Crystal record: CoAu2Zn (C2/m)

This crystal was built from CoAu2Cu (C2/m; itself made from PdAu by substitution) by replacing Cu by Zn.

How was it computed?
Structure relaxed by PBEsol in the program Quantum ESPRESSO. Relaxed separately: the machine-learned potential PET-OMat-S.

Computing times, on virtual CPUs of a shared server
Method | k-points | One run
PBEsol (Quantum ESPRESSO) | 15×15×8 | 4.3 min on 16 CPUs
PET-OMat-S | n/a | under 1 s on 1 CPU
One run is the wall time to compute the 4-atom cell from scratch, at fixed geometry with those k-points, plus any analysis of its bands, orbitals and charges, which differs between methods.

A machine-learned potential finds that this structure, once disturbed, distorts and gains at least 13 meV per atom. The density of states is a broadened average over interpolated bands, and can be 20% or more from the value at the Fermi level itself. The Fermi velocity is from interpolated bands, which at times puts it 10 to 20% too low. The spins were started parallel, and another order may lie lower.

Where are the atoms?
Monoclinic, C2/m (No. 12), with a = 8.741 Å, b = 2.789 Å, c = 4.904 Å, β = 100.1°
Co 2b (0, 1/2, 0)
Zn 2c (0, 0, 1/2)
Au 4i (0.247, 0, 0.246)

What does the calculation predict?
Property | Method and value
Formation energy (eV/atom) | PBEsol gives 0.115, PET-OMat-S gives 0.090
Spin moment per atom (μB) | PBEsol gives 0.39
Volume per atom (Å³) | PBEsol gives 14.71, PET-OMat-S gives 15.55
Bulk modulus (GPa) | PET-OMat-S gives 126
Density of states at E_F (states/eV per atom) | PBEsol gives 0.99
Mean Fermi velocity (10⁵ m/s) | PBEsol gives 2.9

It has no band gap in PBEsol, and the states at the Fermi level are mainly Co d.

What is known of its stability?
At 0 K, PET-OMat-S finds it unstable, with imaginary vibration in a supercell of 32 atoms (down to 67i cm⁻¹). In PBEsol it is unstable against its elements.